Relaxed structures: Mg4YPt2

In Mg4YPt2, one Mg atom in 32 was replaced by Ag, In or Pb. All runs used one cell of 56 atoms, in which the atoms and the lattice relaxed.

Mg4YPt2 (P42/mnm), relaxed in PBEsol:
{"group": "P4_2/mnm", "cell": {"a": 7.895, "c": 4.448}, "sites": [["Mg", "8i", 0.0864, 0.6651, 0.5], ["Pt", "4g", 0.2367, 0.2367, 0.5], ["Y", "2a", 0, 0, 0]]}

Mg4YPt2 (P42/mnm), relaxed in HSE06:
{"group": "P4_2/mnm", "cell": {"a": 7.94, "c": 4.479}, "sites": [["Mg", "8i", 0.0861, 0.6651, 0.5], ["Pt", "4g", 0.2373, 0.2373, 0.5], ["Y", "2a", 0, 0, 0]]}

Mg4YPt2 (P42/mnm), relaxed in HISS:
{"group": "P4_2/mnm", "cell": {"a": 7.93, "c": 4.488}, "sites": [["Mg", "8i", 0.0867, 0.6645, 0.5], ["Pt", "4g", 0.2372, 0.2372, 0.5], ["Y", "2a", 0, 0, 0]]}

Ag substituting for Mg in Mg4YPt2 (P42/mnm), 1 in 32, relaxed in r2SCAN:
56
Lattice="-7.9354 7.9796 0 -7.9002 -7.9445 0 7.9178 -0.0175 8.8732" pbc="T T T"
Mg -9.221 -4.622 0
Ag -6.711 -3.334 0
Pt -10.106 -2.064 0
Pt -2.165 -2.133 0
Mg -4.719 -1.388 0
Mg -12.615 -1.223 0
Y -7.828 -0.059 0
Mg -11.124 1.27 0
Mg -3.276 1.275 0
Pt -13.661 2.032 0
Pt -5.809 2.14 0
Mg -9.242 3.307 0
Mg -6.627 4.679 0
Y -7.921 7.929 0
Mg -7.23 -5.291 2.148
Y -4.028 -3.997 2.144
Mg -8.571 -2.662 2.145
Mg -5.227 -7.273 2.247
Mg -2.643 -0.697 2.233
Mg -10.506 -0.63 2.235
Mg -5.219 0.752 2.242
Pt -1.903 1.885 2.197
Pt -9.814 1.956 2.233
Mg -7.244 2.672 2.221
Y -3.967 4.024 2.164
Mg -8.654 5.265 2.207
Pt -6.11 6.114 2.222
Pt -6.072 -1.749 2.281
Mg -3.268 -6.614 4.436
Pt -5.824 -5.787 4.401
Mg -6.628 -3.257 4.429
Y -7.823 -0.032 4.416
Mg -3.285 1.348 4.437
Mg -1.307 3.295 4.402
Mg -6.646 4.705 4.444
Pt -2.042 5.867 4.408
Mg -4.607 6.621 4.42
Mg -1.289 -4.667 4.472
Pt -2.024 -2.095 4.465
Mg -4.589 -1.341 4.453
Y 0.094 -0.049 4.457
Pt -5.841 2.175 4.473
Pt 1.845 -1.766 6.593
Mg -2.588 -0.648 6.638
Mg -5.245 0.689 6.626
Mg 2.699 0.735 6.631
Pt -1.897 1.938 6.64
Mg -2.661 7.265 6.641
Pt -1.885 -6.077 6.676
Mg 0.688 -5.309 6.726
Y -3.949 -3.938 6.71
Mg -0.653 -2.679 6.728
Pt -6.093 -1.848 6.651
Mg 0.674 2.654 6.652
Y -4.045 3.965 6.729
Mg -0.736 5.247 6.666

Ag substituting for Mg in Mg4YPt2 (P42/mnm), 1 in 32, relaxed in PBEsol:
56
Lattice="-7.8891 7.9401 0 -7.8287 -7.8799 0 7.8589 -0.0301 8.903" pbc="T T T"
Mg -9.158 -4.571 0
Ag -6.651 -3.296 0
Pt -2.119 -2.078 0
Pt -10.026 -2.007 0
Mg -4.663 -1.377 0
Mg -12.526 -1.191 0
Y -7.69 -0.124 0
Mg -3.238 1.246 0
Mg -11.02 1.254 0
Pt -13.55 2.049 0
Pt -5.761 2.144 0
Mg -9.202 3.309 0
Mg -6.611 4.662 0
Y -7.826 7.839 0
Mg -7.195 -5.288 2.144
Y -4.067 -3.97 2.102
Mg -8.51 -2.66 2.141
Y -3.977 4.02 2.125
Mg -10.364 -0.575 2.247
Pt -1.956 1.928 2.205
Pt -9.815 2.04 2.242
Mg -7.22 2.617 2.224
Mg -8.629 5.194 2.217
Pt -6.102 6.103 2.232
Pt -6.028 -1.713 2.283
Mg -2.583 -0.675 2.253
Mg -13.028 0.734 2.255
Mg -5.142 0.776 2.253
Mg -3.243 -6.558 4.45
Pt -5.797 -5.746 4.41
Mg -6.586 -3.227 4.444
Y -7.681 -0.073 4.45
Mg -1.317 3.282 4.406
Pt -1.984 5.864 4.412
Mg -4.554 6.555 4.429
Mg -1.287 -4.628 4.497
Pt -1.954 -2.046 4.491
Mg -4.523 -1.355 4.474
Y 0.178 -0.103 4.454
Mg -3.274 1.352 4.453
Pt -5.827 2.164 4.493
Mg -6.616 4.683 4.459
Pt 1.83 -1.743 6.62
Mg -5.169 0.704 6.649
Mg -2.613 7.235 6.65
Pt -1.926 -5.982 6.699
Pt -6.071 -1.807 6.671
Mg -2.505 -0.605 6.656
Mg 2.717 0.746 6.65
Pt -1.957 2.01 6.662
Mg 0.639 2.587 6.679
Mg -0.77 5.164 6.686
Mg 0.664 -5.319 6.759
Y -3.947 -3.89 6.778
Mg -0.651 -2.69 6.762
Y -4.097 3.94 6.801

Ag substituting for Mg in Mg4YPt2 (P42/mnm), 1 in 32, relaxed in HSE06:
56
Lattice="-7.9193 7.9706 0 -7.8859 -7.9373 0 7.9026 -0.0167 8.9613" pbc="T T T"
Mg -9.216 -4.616 0
Ag -6.697 -3.33 0
Pt -2.146 -2.106 0
Pt -10.072 -2.035 0
Mg -4.708 -1.383 0
Mg -12.595 -1.218 0
Y -7.784 -0.084 0
Mg -11.09 1.253 0
Mg -3.267 1.264 0
Pt -13.64 2 0
Pt -5.812 2.117 0
Mg -9.231 3.307 0
Mg -6.616 4.669 0
Y -7.892 7.892 0
Mg -7.23 -5.305 2.161
Y -4.052 -3.999 2.154
Mg -8.551 -2.665 2.164
Pt -1.935 1.904 2.22
Mg -7.232 2.661 2.242
Y -3.961 4.036 2.182
Mg -8.652 5.238 2.229
Pt -6.101 6.101 2.244
Pt -6.044 -1.746 2.308
Mg -2.635 -0.697 2.262
Mg -10.467 -0.618 2.261
Mg -13.127 0.704 2.271
Mg -5.19 0.765 2.271
Pt -9.822 1.988 2.254
Pt -5.834 -5.789 4.437
Mg -1.301 3.289 4.441
Pt -2.011 5.875 4.445
Mg -3.266 -6.602 4.475
Mg -1.284 -4.665 4.52
Mg -6.622 -3.25 4.472
Pt -1.995 -2.079 4.516
Mg -4.572 -1.344 4.503
Y -7.779 -0.051 4.466
Y 0.123 -0.067 4.496
Mg -3.283 1.352 4.486
Pt -5.851 2.165 4.524
Mg -6.639 4.704 4.489
Mg -4.589 6.61 4.458
Pt -1.918 -6.05 6.741
Pt -6.084 -1.853 6.718
Pt 1.859 -1.763 6.654
Mg -2.565 -0.635 6.701
Mg -5.224 0.687 6.69
Mg 2.712 0.748 6.691
Pt -1.919 1.972 6.708
Mg 0.67 2.644 6.719
Mg -0.749 5.221 6.732
Mg -2.651 7.257 6.699
Mg 0.672 -5.322 6.801
Y -3.944 -3.918 6.78
Mg -0.648 -2.681 6.797
Y -4.069 3.955 6.807

Ag substituting for Mg in Mg4YPt2 (P42/mnm), 1 in 32, relaxed in HISS:
56
Lattice="-7.9034 7.952 0 -7.8758 -7.9245 0 7.8896 -0.0137 8.9821" pbc="T T T"
Mg -9.194 -4.616 0
Ag -6.692 -3.319 0
Pt -2.148 -2.11 0
Pt -10.053 -2.037 0
Mg -4.709 -1.374 0
Mg -12.579 -1.213 0
Y -7.794 -0.07 0
Mg -11.072 1.244 0
Mg -3.259 1.257 0
Pt -13.622 1.988 0
Pt -5.804 2.106 0
Mg -9.203 3.288 0
Mg -6.602 4.661 0
Y -7.892 7.89 0
Mg -7.21 -5.282 2.169
Y -4.032 -3.989 2.163
Mg -8.54 -2.661 2.172
Pt -1.92 1.89 2.227
Mg -7.208 2.669 2.247
Y -3.946 4.022 2.196
Mg -8.632 5.23 2.232
Pt -6.077 6.078 2.248
Mg -5.205 -7.252 2.277
Pt -6.03 -1.753 2.313
Mg -2.646 -0.705 2.265
Mg -10.47 -0.635 2.265
Mg -5.184 0.761 2.276
Pt -9.791 1.963 2.258
Pt -5.823 -5.778 4.45
Mg -3.257 -6.597 4.485
Mg -1.275 -4.663 4.527
Mg -6.618 -3.239 4.482
Pt -1.997 -2.08 4.523
Mg -4.575 -1.334 4.511
Y -7.789 -0.034 4.473
Y 0.101 -0.048 4.509
Mg -3.271 1.341 4.497
Pt -5.837 2.16 4.533
Mg -1.289 3.275 4.455
Mg -6.632 4.7 4.5
Pt -2.011 5.858 4.459
Mg -4.589 6.604 4.471
Pt -6.064 -1.86 6.734
Pt 1.86 -1.766 6.669
Mg -2.581 -0.649 6.717
Mg -5.219 0.686 6.705
Mg 2.706 0.747 6.706
Pt -1.901 1.949 6.724
Mg 0.681 2.655 6.735
Mg -0.743 5.216 6.75
Mg -2.659 7.233 6.717
Pt -1.906 -6.048 6.756
Mg 0.68 -5.296 6.814
Y -3.932 -3.917 6.786
Mg -0.651 -2.675 6.811
Y -4.046 3.949 6.819

In substituting for Mg in Mg4YPt2 (P42/mnm), 1 in 32, relaxed in r2SCAN:
56
Lattice="-7.9353 7.9648 0 -7.9292 -7.9587 0 7.9322 -0.003 8.9032" pbc="T T T"
Mg -9.279 -4.643 0
In -6.626 -3.336 0
Pt -10.071 -2.07 0
Pt -2.118 -2.093 0
Mg -12.597 -1.283 0
Mg -4.666 -1.291 0
Y -7.915 -0.023 0
Mg -11.2 1.312 0
Mg -3.282 1.308 0
Pt -13.752 2.02 0
Pt -5.851 2.06 0
Mg -9.258 3.31 0
Mg -6.595 4.633 0
Y -7.877 7.872 0
Mg -5.244 -7.267 2.245
Mg -7.276 -5.35 2.208
Mg -8.63 -2.699 2.207
Mg -10.552 -0.667 2.246
Mg -2.618 -0.668 2.24
Mg -5.238 0.717 2.25
Pt -9.827 1.909 2.221
Pt -1.923 1.916 2.221
Mg -7.257 2.646 2.223
Mg -8.633 5.266 2.216
Pt -6.093 6.106 2.217
Y -3.966 -3.943 2.259
Pt -6.095 -1.806 2.264
Y -3.979 4.009 2.257
Mg -3.28 -6.627 4.442
Pt -5.837 -5.81 4.435
Y -7.854 -0.059 4.423
Mg -1.29 3.275 4.446
Mg -4.642 6.653 4.443
Mg -1.287 -4.687 4.457
Mg -6.637 -3.274 4.45
Pt -2.092 -2.131 4.452
Mg -4.639 -1.309 4.46
Y 0.078 -0.062 4.48
Mg -3.284 1.335 4.461
Pt -5.84 2.152 4.468
Mg -6.64 4.688 4.453
Pt -2.095 5.831 4.451
Y -3.976 -3.953 6.647
Pt 1.837 -1.809 6.639
Y -3.969 4.019 6.644
Pt -1.92 -6.046 6.683
Mg -0.698 -2.702 6.696
Pt -6.09 -1.856 6.686
Mg -2.62 -0.67 6.657
Mg -5.247 0.694 6.658
Mg 2.694 0.714 6.654
Pt -1.894 1.906 6.682
Mg -7.279 2.612 6.695
Mg 0.676 2.643 6.68
Mg -0.701 5.263 6.687
Mg -2.621 7.294 6.664

In substituting for Mg in Mg4YPt2 (P42/mnm), 1 in 32, relaxed in PBEsol:
56
Lattice="-7.9001 7.9237 0 -7.8759 -7.8996 0 7.888 -0.012 8.9075" pbc="T T T"
Mg -9.231 -4.598 0
In -6.588 -3.306 0
Pt -2.1 -2.064 0
Pt -10 -2.028 0
Mg -12.519 -1.263 0
Mg -4.637 -1.272 0
Y -7.828 -0.065 0
Mg -11.134 1.314 0
Mg -3.263 1.307 0
Pt -13.684 2.021 0
Pt -5.833 2.033 0
Mg -9.212 3.301 0
Mg -6.553 4.599 0
Y -7.795 7.781 0
Mg -7.246 -5.341 2.204
Y -3.959 -3.897 2.248
Mg -8.592 -2.696 2.209
Mg -2.569 -0.645 2.243
Mg -13.083 0.719 2.244
Pt -1.959 1.95 2.224
Pt -9.816 1.953 2.223
Mg -7.232 2.605 2.222
Mg -8.604 5.216 2.215
Pt -6.079 6.086 2.218
Pt -6.072 -1.778 2.262
Mg -10.46 -0.634 2.251
Mg -5.184 0.732 2.253
Y -3.974 4.011 2.268
Mg -3.261 -6.569 4.442
Pt -5.817 -5.779 4.436
Y -7.77 -0.09 4.428
Mg -4.618 6.616 4.447
Mg -1.271 -4.66 4.457
Mg -6.594 -3.251 4.452
Pt -2.068 -2.108 4.455
Mg -4.606 -1.296 4.461
Y 0.118 -0.102 4.48
Mg -3.273 1.343 4.465
Pt -5.83 2.133 4.471
Mg -1.283 3.252 4.45
Mg -6.606 4.661 4.456
Pt -2.08 5.804 4.453
Y -3.962 -3.9 6.639
Pt 1.816 -1.79 6.645
Pt -1.947 -5.962 6.683
Mg -0.704 -2.708 6.698
Pt -6.067 -1.826 6.689
Mg -2.572 -0.646 6.657
Mg -5.195 0.707 6.663
Mg 2.704 0.719 6.655
Pt -1.928 1.941 6.685
Mg -7.258 2.571 6.704
Mg 0.656 2.593 6.686
Y -3.971 4.015 6.659
Mg -0.716 5.204 6.692
Mg -2.581 7.267 6.664

In substituting for Mg in Mg4YPt2 (P42/mnm), 1 in 32, relaxed in HSE06:
56
Lattice="-7.9283 7.9645 0 -7.9236 -7.9599 0 7.926 -0.0023 8.9672" pbc="T T T"
Mg -9.283 -4.641 0
In -6.63 -3.327 0
Pt -2.103 -2.07 0
Pt -10.032 -2.047 0
Mg -12.57 -1.298 0
Mg -4.66 -1.285 0
Y -7.883 -0.049 0
Mg -11.191 1.309 0
Mg -3.272 1.301 0
Pt -13.749 2.022 0
Pt -5.852 2.038 0
Mg -9.261 3.315 0
Mg -6.586 4.621 0
Y -7.826 7.833 0
Mg -7.281 -5.365 2.221
Mg -8.631 -2.714 2.227
Pt -9.851 1.939 2.237
Pt -1.951 1.946 2.24
Mg -7.262 2.625 2.236
Mg -8.632 5.25 2.227
Pt -6.086 6.108 2.228
Y -3.986 -3.937 2.266
Pt -6.089 -1.812 2.281
Mg -10.525 -0.658 2.266
Mg -2.597 -0.658 2.258
Mg -13.155 0.704 2.258
Mg -5.223 0.72 2.27
Y -3.996 4.008 2.277
Mg -3.283 -6.623 4.473
Pt -5.849 -5.815 4.466
Mg -1.292 -4.686 4.486
Mg -6.639 -3.273 4.486
Pt -2.067 -2.113 4.482
Mg -4.629 -1.315 4.493
Y -7.818 -0.08 4.464
Y 0.108 -0.082 4.504
Mg -3.285 1.339 4.495
Pt -5.851 2.147 4.501
Mg -1.294 3.276 4.481
Mg -6.641 4.689 4.481
Pt -2.07 5.849 4.485
Mg -4.631 6.648 4.474
Pt -1.948 -6.017 6.728
Y -3.994 -3.954 6.69
Mg -0.705 -2.716 6.74
Pt -6.084 -1.855 6.739
Pt 1.837 -1.814 6.686
Mg -2.599 -0.66 6.701
Mg -5.229 0.702 6.71
Mg 2.703 0.717 6.697
Pt -1.925 1.936 6.731
Mg -7.284 2.597 6.746
Mg 0.664 2.622 6.732
Y -3.989 4.025 6.702
Mg -0.706 5.248 6.74
Mg -2.599 7.305 6.709

In substituting for Mg in Mg4YPt2 (P42/mnm), 1 in 32, relaxed in HISS:
56
Lattice="-7.9104 7.9466 0 -7.9153 -7.9515 0 7.9129 0.0024 8.9843" pbc="T T T"
Mg -9.262 -4.646 0
In -6.628 -3.313 0
Pt -10.017 -2.052 0
Pt -2.098 -2.069 0
Mg -12.556 -1.299 0
Mg -4.658 -1.283 0
Y -7.881 -0.043 0
Mg -11.167 1.292 0
Mg -3.26 1.288 0
Pt -13.719 2.024 0
Pt -5.835 2.032 0
Mg -9.239 3.298 0
Mg -6.581 4.617 0
Y -7.826 7.838 0
Mg -7.26 -5.34 2.226
Mg -8.621 -2.713 2.23
Pt -9.822 1.917 2.242
Pt -1.93 1.927 2.243
Mg -7.239 2.63 2.24
Mg -8.616 5.238 2.23
Pt -6.066 6.088 2.232
Mg -5.226 -7.25 2.261
Y -3.986 -3.946 2.265
Pt -6.076 -1.822 2.28
Mg -10.523 -0.674 2.27
Mg -2.608 -0.67 2.262
Mg -5.218 0.713 2.276
Y -3.988 3.988 2.277
Mg -3.273 -6.625 4.482
Pt -5.836 -5.802 4.473
Mg -1.291 -4.682 4.495
Mg -6.64 -3.261 4.496
Pt -2.059 -2.107 4.492
Mg -4.628 -1.315 4.5
Y -7.82 -0.064 4.474
Y 0.093 -0.062 4.51
Mg -3.271 1.324 4.502
Pt -5.834 2.147 4.511
Mg -1.288 3.267 4.489
Mg -6.638 4.689 4.489
Pt -2.056 5.842 4.493
Mg -4.626 6.634 4.484
Pt -1.932 -6.022 6.741
Y -3.99 -3.961 6.708
Pt 1.837 -1.819 6.704
Mg -2.61 -0.671 6.715
Mg -5.223 0.699 6.723
Mg 2.695 0.716 6.708
Pt -1.909 1.92 6.742
Mg 0.674 2.632 6.744
Y -3.983 4.003 6.719
Mg -2.606 7.28 6.722
Mg -0.708 -2.71 6.754
Pt -6.069 -1.861 6.752
Mg -7.258 2.609 6.759
Mg -0.703 5.24 6.754
